Monoclinic Li4ScNbN4 from first principles

Li4ScNbN4 was built from Li4YNbN4 (P2/m; itself made from Li2ZrN2 by substitution) by replacing Y by Sc.

VASP relaxed the cell in PBEsol, with PBE PAW potentials (Li_sv, N, Sc_sv, Nb_sv), a 520 eV cutoff, Gaussian smearing of 0.02 eV. That geometry also served for the hybrid HSE03 (VASP) and r2SCAN (VASP). A copy was also relaxed with the machine-learned potential PET-OMat-S.

Computing times, on virtual CPUs of a shared server
Method | k-points | One run
PBEsol (VASP) | 5×7×4 | 96 s on 1 CPU
r2SCAN (VASP) | 5×7×4 | 3.7 min on 1 CPU
HSE03 (VASP) | 3×4×2 | 5.2 min on 2 CPUs
PET-OMat-S | n/a | under 1 s on 1 CPU
One run is the wall time to compute the 10-atom cell from scratch, at fixed geometry with those k-points, plus any analysis of its bands, orbitals and charges, which differs between methods.

A machine-learned potential finds that this structure, once disturbed, distorts and gains at least 7 meV per atom.

The crystal is monoclinic (P2/m). Its primitive cell in extended XYZ format, in Å:
10
Lattice="5.3876 0 -0.0117 0 3.1687 0 -0.0122 0 5.4953" pbc="T T T"
Li 3.347 1.584 4.574
Li 2.016 0 3.649
Li 3.36 0 1.834
Li 2.029 1.584 0.91
N 1.156 1.584 4.636
N 4.192 0 3.733
N 1.184 0 1.75
N 4.219 1.584 0.848
Sc -0.006 1.584 2.748
Nb 0 0 0

Sc has 6 N at 2.22 Å; Nb has 6 N at 2.11 to 2.15 Å.

Property | Method and value
Band gap (eV) | PBEsol gives 0.90, HSE03 gives 1.63, r2SCAN gives 1.16
Formation energy (eV/atom) | PBEsol gives −1.126, PET-OMat-S gives −1.032
Volume per atom (Å³) | PBEsol gives 9.38, PET-OMat-S gives 9.74
Bulk modulus (GPa) | PET-OMat-S gives 123
Harmonic-mean electron mass (m_e) | PBEsol gives 0.573, r2SCAN gives 0.610
Harmonic-mean hole mass (m_e) | PBEsol gives 0.48, r2SCAN gives 0.48

In PBEsol the gap is indirect; the valence edge is mainly N p; the conduction edge is mainly Nb d.

At 0 K, PET-OMat-S finds it unstable, with imaginary vibration at the zone centre (down to 182i cm⁻¹).